Crystal record: SnGeSb2Te5 (R3m)

The starting structure is that of Ge2Bi2Te5 (R3m), with Bi replaced by Sb and half of the Ge replaced by Sn in one ordered arrangement.

Method
VASP relaxed the cell in rev-vdW-DF2, with PBE PAW potentials (Ge_d, Sn_d, Sb, Te), a 500 eV cutoff, Gaussian smearing of 0.1 eV.

Computing times, on virtual CPUs of a shared server
Method | k-points | One run
rev-vdW-DF2 (VASP) | 7×7×7 | 4.2 min on 8 CPUs
r2SCAN+rVV10 (VASP) | 7×7×7 | 11 min on 6 CPUs
One run is the wall time to compute the 9-atom cell from scratch, at fixed geometry with those k-points, plus any analysis of its bands, orbitals and charges, which differs between methods.

Structure
data_SnGeSb2Te5
_symmetry_space_group_name_H-M 'R3m'
_symmetry_Int_Tables_number 160
_cell_length_a 4.296
_cell_length_b 4.296
_cell_length_c 53.96
_cell_angle_alpha 90
_cell_angle_beta 90
_cell_angle_gamma 120
loop_
_atom_site_label
_atom_site_fract_x
_atom_site_fract_y
_atom_site_fract_z
Ge1 0 0 0.4957
Sn1 0 0 0.0918
Sb1 0 0 0.8999
Sb2 0 0 0.3071
Te1 0 0 0.6025
Te2 0 0 0.8024
Te3 0 0 0.2005
Te4 0 0 0.0054
Te5 0 0 0.3947

Sn has 6 Te at 2.97 to 3.43 Å; Ge has 6 Te at 2.87 to 3.22 Å; Sb has 6 Te at 3.01 to 3.21 Å.

Properties
Property | rev-vdW-DF2
Formation energy (eV/atom) | −0.142
Volume per atom (Å³) | 31.95

It has no band gap in rev-vdW-DF2.

Experiment
A sample of this composition has been made, with a cell that fits P-3m1 (Welzmiller et al., 2014).